Relaxed structures: Ta2NbGa2

In Ta2NbGa2, every Ta atom was replaced by Ti, V or Hf. Each began in the structure of Ta2NbGa2, and the atoms and the lattice relaxed within its symmetry.

Ta2NbGa2 (P4/mbm), relaxed in HSE06:
{"group": "P4/mbm", "cell": {"a": 6.869, "c": 3.502}, "sites": [["Ga", "4h", 0.1259, 0.3741, 0.5], ["Nb", "2b", 0, 0, 0.5], ["Ta", "4g", 0.1752, 0.6752, 0]]}

Ta2NbGa2 (P4/mbm), relaxed in HSEsol:
{"group": "P4/mbm", "cell": {"a": 6.822, "c": 3.475}, "sites": [["Ga", "4h", 0.1258, 0.3742, 0.5], ["Nb", "2b", 0, 0, 0.5], ["Ta", "4g", 0.1752, 0.6752, 0]]}

Ti2NbGa2 (P4/mbm), relaxed in PBEsol:
{"group": "P4/mbm", "cell": {"a": 6.956, "c": 3.304}, "sites": [["Ga", "4h", 0.1255, 0.3745, 0.5], ["Nb", "2b", 0, 0, 0.5], ["Ti", "4g", 0.1765, 0.6765, 0]]}

Ti2NbGa2 (P4/mbm), relaxed in HSEsol:
{"group": "P4/mbm", "cell": {"a": 7.01, "c": 3.221}, "sites": [["Ga", "4h", 0.1248, 0.3752, 0.5], ["Nb", "2b", 0, 0, 0.5], ["Ti", "4g", 0.1765, 0.6765, 0]]}

V2NbGa2 (P4/mbm), relaxed in HSEsol:
{"group": "P4/mbm", "cell": {"a": 6.693, "c": 3.215}, "sites": [["Ga", "4h", 0.1264, 0.3736, 0.5], ["Nb", "2b", 0, 0, 0.5], ["V", "4g", 0.1747, 0.6747, 0]]}

Hf2NbGa2 (P4/mbm), relaxed in PBEsol:
{"group": "P4/mbm", "cell": {"a": 7.027, "c": 3.628}, "sites": [["Ga", "4h", 0.1249, 0.3751, 0.5], ["Hf", "4g", 0.1779, 0.6779, 0], ["Nb", "2b", 0, 0, 0.5]]}

Hf2NbGa2 (P4/mbm), relaxed in HSE06:
{"group": "P4/mbm", "cell": {"a": 7.085, "c": 3.672}, "sites": [["Ga", "4h", 0.1252, 0.3748, 0.5], ["Hf", "4g", 0.1782, 0.6782, 0], ["Nb", "2b", 0, 0, 0.5]]}

Hf2NbGa2 (P4/mbm), relaxed in HSEsol:
{"group": "P4/mbm", "cell": {"a": 7.032, "c": 3.633}, "sites": [["Ga", "4h", 0.1249, 0.3751, 0.5], ["Hf", "4g", 0.1782, 0.6782, 0], ["Nb", "2b", 0, 0, 0.5]]}

Hf2NbGa2 (P4/mbm), held on the lattice of Ta2NbGa2, relaxed in r2SCAN:
{"group": "P4/mbm", "cell": {"a": 6.875, "c": 3.499}, "sites": [["Ga", "4h", 0.1238, 0.3762, 0.5], ["Hf", "4g", 0.178, 0.678, 0], ["Nb", "2b", 0, 0, 0.5]]}

Hf2NbGa2 (P4/mbm), held on the lattice of Ta2NbGa2, relaxed in PBEsol:
{"group": "P4/mbm", "cell": {"a": 6.84, "c": 3.478}, "sites": [["Ga", "4h", 0.1241, 0.3759, 0.5], ["Hf", "4g", 0.1779, 0.6779, 0], ["Nb", "2b", 0, 0, 0.5]]}

Hf2NbGa2 (P4/mbm), held on the lattice of Ta2NbGa2, relaxed in HSEsol:
{"group": "P4/mbm", "cell": {"a": 6.822, "c": 3.475}, "sites": [["Ga", "4h", 0.124, 0.376, 0.5], ["Hf", "4g", 0.1781, 0.6781, 0], ["Nb", "2b", 0, 0, 0.5]]}
